Monoclinic RuIr2NiSi8 from first principles

This crystal was modelled from RuCo2NiSi8 (P2/m; itself made from NiSi2 by substitution) by replacing Co by Ir.

Method
PBE: plane-wave DFT, gave the structure
PET-OMat-S: machine-learned potential, relaxed for itself
r2SCAN: meta-GGA DFT, relaxed for itself

Computing times, on virtual CPUs of a shared Intel Xeon (Granite Rapids) server
Method | k-points | One run
PBE | 5×8×5 | 2 min on 1 CPU
r2SCAN | 5×8×5 | 66 s on 1 CPU
PET-OMat-S | n/a | under 1 s on 1 CPU
One run is the wall time to compute the 12-atom cell from scratch, at fixed geometry with those k-points, plus any analysis of its bands, orbitals and charges, which differs between methods.

The density of states is a broadened average over interpolated bands, and can be 20% or more from the value at the Fermi level itself. The properties listed below are for a state with no moment on Ni.

Structure
The crystal is monoclinic (P2/m). Its primitive cell in extended XYZ format, in Å:
12
Lattice="0 -2.3311 6.4946 3.9739 0 0 0 6.9491 0.0359" pbc="T T T"
Si 1.987 -1.158 5.604
Si 1.987 1.075 4.027
Si 0 2.315 5.687
Si 0 4.657 4.032
Si 0 -0.039 2.499
Si 0 2.303 0.843
Si 1.987 3.543 2.503
Si 1.987 5.776 0.926
Ir 0 0 0
Ir 1.987 3.475 0.018
Ni 1.987 -1.166 3.247
Ru 0 2.309 3.265

Properties
Property | Method and value
Formation energy (eV/atom) | PBE gives −0.410, PET-OMat-S gives −0.416, r2SCAN gives −0.427
Volume per atom (Å³) | PBE gives 14.97, PET-OMat-S gives 15.00, r2SCAN gives 14.60
Bulk modulus (GPa) | PET-OMat-S gives 164
Density of states within 0.4 eV of E_F (states/eV per atom) | PBE gives 0.36, r2SCAN gives 0.33

It has no band gap in PBE.

Stability
At 0 K, PET-OMat-S finds no imaginary vibration in a supercell of 24 atoms.